Relaxed structures: CdSbO2Cl

In CdSbO2Cl, every Sb atom was replaced by P, As or Bi. Each began in the structure of CdSbO2Cl, and the atoms and the lattice relaxed within its symmetry.

CdSbO2Cl (P21/m), relaxed in r2SCAN+D4 (our DFT code):
{"group": "P2_1/m", "cell": {"a": 6.103, "b": 3.97, "c": 7.596, "beta": 103.91}, "sites": [["Cd", "2e", 0.1854, 0.75, 0.4301], ["Cl", "2e", 0.4443, 0.25, 0.6731], ["O", "2e", 0.0135, 0.25, 0.343], ["O", "2e", 0.0418, 0.25, 0.9165], ["Sb", "2e", 0.1753, 0.75, 0.9096]]}

CdSbO2Cl (P21/m), relaxed in OFR2 (VASP):
{"group": "P2_1/m", "cell": {"a": 6.091, "b": 3.983, "c": 7.571, "beta": 103.58}, "sites": [["Cd", "2e", 0.1864, 0.75, 0.429], ["Cl", "2e", 0.4432, 0.25, 0.6738], ["O", "2e", 0.0146, 0.25, 0.3441], ["O", "2e", 0.043, 0.25, 0.9164], ["Sb", "2e", 0.1774, 0.75, 0.9095]]}

CdPO2Cl (P21/m), unstable to distortion according to a learned potential, relaxed in PBEsol (our DFT code):
{"group": "P2_1/m", "cell": {"a": 6.351, "b": 3.831, "c": 6.787, "beta": 104.16}, "sites": [["Cd", "2e", 0.2224, 0.75, 0.458], ["Cl", "2e", 0.4448, 0.25, 0.6975], ["O", "2e", 0.0297, 0.25, 0.3268], ["O", "2e", 0.0529, 0.25, 0.9386], ["P", "2e", 0.1184, 0.75, 0.9068]]}

CdPO2Cl (P21/m), unstable to distortion according to a learned potential, relaxed in r2SCAN+D4 (our DFT code):
{"group": "P2_1/m", "cell": {"a": 6.373, "b": 3.86, "c": 6.748, "beta": 104.18}, "sites": [["Cd", "2e", 0.2205, 0.75, 0.4546], ["Cl", "2e", 0.4426, 0.25, 0.6968], ["O", "2e", 0.0283, 0.25, 0.3253], ["O", "2e", 0.0514, 0.25, 0.9383], ["P", "2e", 0.1171, 0.75, 0.9073]]}

CdPO2Cl (P21/m), unstable to distortion according to a learned potential, relaxed in OFR2 (VASP):
{"group": "P2_1/m", "cell": {"a": 6.339, "b": 3.855, "c": 6.792, "beta": 104.21}, "sites": [["Cd", "2e", 0.2198, 0.75, 0.4537], ["Cl", "2e", 0.4422, 0.25, 0.6959], ["O", "2e", 0.0277, 0.25, 0.3261], ["O", "2e", 0.0524, 0.25, 0.938], ["P", "2e", 0.1206, 0.75, 0.9079]]}

CdAsO2Cl (P21/m), unstable to distortion according to a learned potential, relaxed in PBEsol (our DFT code):
{"group": "P2_1/m", "cell": {"a": 6.152, "b": 3.924, "c": 7.094, "beta": 103.91}, "sites": [["As", "2e", 0.1467, 0.75, 0.9102], ["Cd", "2e", 0.2027, 0.75, 0.44], ["Cl", "2e", 0.4438, 0.25, 0.6882], ["O", "2e", 0.0241, 0.25, 0.3362], ["O", "2e", 0.0541, 0.25, 0.9298]]}

CdAsO2Cl (P21/m), unstable to distortion according to a learned potential, relaxed in r2SCAN+D4 (our DFT code):
{"group": "P2_1/m", "cell": {"a": 6.175, "b": 3.926, "c": 7.099, "beta": 104.12}, "sites": [["As", "2e", 0.1453, 0.75, 0.9115], ["Cd", "2e", 0.2012, 0.75, 0.4389], ["Cl", "2e", 0.4418, 0.25, 0.6864], ["O", "2e", 0.0224, 0.25, 0.333], ["O", "2e", 0.0531, 0.25, 0.9305]]}

CdAsO2Cl (P21/m), unstable to distortion according to a learned potential, relaxed in OFR2 (VASP):
{"group": "P2_1/m", "cell": {"a": 6.163, "b": 3.934, "c": 7.115, "beta": 104.08}, "sites": [["As", "2e", 0.1478, 0.75, 0.9113], ["Cd", "2e", 0.2023, 0.75, 0.4393], ["Cl", "2e", 0.4421, 0.25, 0.6866], ["O", "2e", 0.0231, 0.25, 0.3351], ["O", "2e", 0.0536, 0.25, 0.9296]]}

CdBiO2Cl (P21/m), relaxed in r2SCAN (our DFT code):
{"group": "P2_1/m", "cell": {"a": 6.123, "b": 4.153, "c": 7.612, "beta": 100.77}, "sites": [["Bi", "2e", 0.1888, 0.75, 0.903], ["Cd", "2e", 0.1595, 0.75, 0.4057], ["Cl", "2e", 0.4612, 0.25, 0.6859], ["O", "2e", 0.0114, 0.25, 0.354], ["O", "2e", 0.0426, 0.25, 0.9067]]}

CdBiO2Cl (P21/m), relaxed in PBEsol (our DFT code):
{"group": "P2_1/m", "cell": {"a": 6.062, "b": 4.165, "c": 7.531, "beta": 99.69}, "sites": [["Bi", "2e", 0.1933, 0.75, 0.9016], ["Cd", "2e", 0.1561, 0.75, 0.4004], ["Cl", "2e", 0.4643, 0.25, 0.6913], ["O", "2e", 0.011, 0.25, 0.3555], ["O", "2e", 0.046, 0.25, 0.9065]]}

CdBiO2Cl (P21/m), relaxed in r2SCAN+D4 (our DFT code):
{"group": "P2_1/m", "cell": {"a": 6.063, "b": 4.139, "c": 7.594, "beta": 101.36}, "sites": [["Bi", "2e", 0.1912, 0.75, 0.9049], ["Cd", "2e", 0.1613, 0.75, 0.4077], ["Cl", "2e", 0.4577, 0.25, 0.6841], ["O", "2e", 0.0122, 0.25, 0.3536], ["O", "2e", 0.0435, 0.25, 0.9076]]}

CdBiO2Cl (P21/m), relaxed in OFR2 (VASP):
{"group": "P2_1/m", "cell": {"a": 6.046, "b": 4.16, "c": 7.562, "beta": 100.79}, "sites": [["Bi", "2e", 0.1937, 0.75, 0.9044], ["Cd", "2e", 0.1604, 0.75, 0.4047], ["Cl", "2e", 0.4575, 0.25, 0.6859], ["O", "2e", 0.0127, 0.25, 0.3541], ["O", "2e", 0.0459, 0.25, 0.9079]]}

CdAsO2Cl (P21/m), held on the lattice of CdSbO2Cl, relaxed in r2SCAN (our DFT code):
{"group": "P2_1/m", "cell": {"a": 6.163, "b": 3.976, "c": 7.627, "beta": 103.85}, "sites": [["As", "2e", 0.1371, 0.75, 0.9081], ["Cd", "2e", 0.1978, 0.75, 0.435], ["Cl", "2e", 0.4289, 0.25, 0.6696], ["O", "2e", 0.0287, 0.25, 0.3227], ["O", "2e", 0.0494, 0.25, 0.9333]]}

CdAsO2Cl (P21/m), held on the lattice of CdSbO2Cl, relaxed in PBEsol (our DFT code):
{"group": "P2_1/m", "cell": {"a": 6.061, "b": 3.992, "c": 7.533, "beta": 103.14}, "sites": [["As", "2e", 0.1402, 0.75, 0.9064], ["Cd", "2e", 0.1989, 0.75, 0.4405], ["Cl", "2e", 0.4342, 0.25, 0.6744], ["O", "2e", 0.0277, 0.25, 0.3288], ["O", "2e", 0.054, 0.25, 0.9335]]}

CdAsO2Cl (P21/m), held on the lattice of CdSbO2Cl, relaxed in r2SCAN+D4 (our DFT code):
{"group": "P2_1/m", "cell": {"a": 6.103, "b": 3.97, "c": 7.596, "beta": 103.91}, "sites": [["As", "2e", 0.1396, 0.75, 0.909], ["Cd", "2e", 0.197, 0.75, 0.4358], ["Cl", "2e", 0.4305, 0.25, 0.6719], ["O", "2e", 0.027, 0.25, 0.3232], ["O", "2e", 0.0509, 0.25, 0.9337]]}

CdAsO2Cl (P21/m), held on the lattice of CdSbO2Cl, relaxed in OFR2 (VASP):
{"group": "P2_1/m", "cell": {"a": 6.091, "b": 3.983, "c": 7.571, "beta": 103.58}, "sites": [["As", "2e", 0.1416, 0.75, 0.9078], ["Cd", "2e", 0.1987, 0.75, 0.4394], ["Cl", "2e", 0.4322, 0.25, 0.673], ["O", "2e", 0.0268, 0.25, 0.3273], ["O", "2e", 0.0519, 0.25, 0.9326]]}
